Monoclinic Ni8Ga2Sb from first principles

The starting structure is a calculated one from the Alexandria database (agm003530342).

We optimised the atoms and lattice with plane-wave r2SCAN in our DFT code, keeping the symmetry. We then ran the hybrid HSE06 (our DFT code) on the result. For comparison we relaxed it with PBEsol (our DFT code) and the machine-learned potential PET-OMat-S.

Computing times, on virtual CPUs of a shared AMD EPYC server
Method | k-points | One run
r2SCAN (our DFT code) | 8×8×6 | 2.2 min on 1 CPU
r2SCAN (VASP) | 8×8×6 | not given
PBEsol (our DFT code) | 8×8×6 | 88 s on 1 CPU
r2SCAN (our DFT code, second run) | 8×8×6 | 44 s on 2 CPUs
HSE06 (our DFT code) | 8×8×6 | 64 s on 12 CPUs
HSEsol (our DFT code) | 8×8×6 | 61 s on 12 CPUs
PET-OMat-S | n/a | under 1 s on 1 CPU
PBEsol+DMFT (w2dynamics) | 10×6×10 | not given
One run is the wall time to compute the 11-atom cell from scratch, at fixed geometry with those k-points, plus any analysis of its bands, orbitals and charges, which differs between methods. DMFT's k-points and times are for primitive cells, which can have fewer atoms, and one run covers its bands and all the iterations of its loop.

The properties listed below are for a state with no moment on Ni. HSE06 tends to make a metal's bands too wide and its moments too large, so a GGA is often nearer to measurement. The density of states is a broadened average over interpolated bands, and can be 20% or more from the value at the Fermi level itself.

The crystal is monoclinic (C2/m). Its primitive cell in POSCAR format:
Ni8Ga2Sb
1.0
6.4262 -1.8402 0.0192
6.4262 1.8402 0.0192
-1.6188 0 5.4595
Ni Ga Sb
8 2 1
Direct
0.0933 0.0933 0.4671
0.9067 0.9067 0.5329
0.1817 0.1817 0.9175
0.8183 0.8183 0.0825
0.3526 0.3526 0.7949
0.6474 0.6474 0.2051
0.4586 0.4586 0.2802
0.5414 0.5414 0.7198
0.2812 0.2812 0.3451
0.7188 0.7188 0.6549
0 0 0

At 0 K, PBEsol finds no imaginary vibration at the zone centre.

Property | r2SCAN | HSE06 | PBEsol | PET-OMat-S
Formation energy (eV/atom) | −0.177 | n/a | −0.244 | −0.214
Volume per atom (Å³) | 11.75 | n/a | 11.65 | 12.11
Bulk modulus (GPa) | n/a | n/a | 193 | 165
Density of states within 0.4 eV of E_F (states/eV per atom) | 0.88 | 0.50 | 0.92 | n/a
Shear modulus (GPa) | n/a | n/a | 63 | 54
Debye temperature from elasticity (K) | n/a | n/a | 381 | 355
Highest phonon at Γ (cm⁻¹) | n/a | n/a | 269 | 257

It has no band gap in r2SCAN, and the states at the Fermi level are mainly Ni d. It has none in HSE06 or HSEsol either. Dynamical mean-field theory (PBEsol+DMFT in w2dynamics; U = 8.5 eV and J = 0.93 eV on Ni d; a static U of 2 eV on Sb p) describes the paramagnet at 600 K. Such results depend on U and J, and some true Mott insulators stay metals. The paramagnet is a Fermi liquid. It has a mass enhancement of 1.5 and no large unscreened d moment.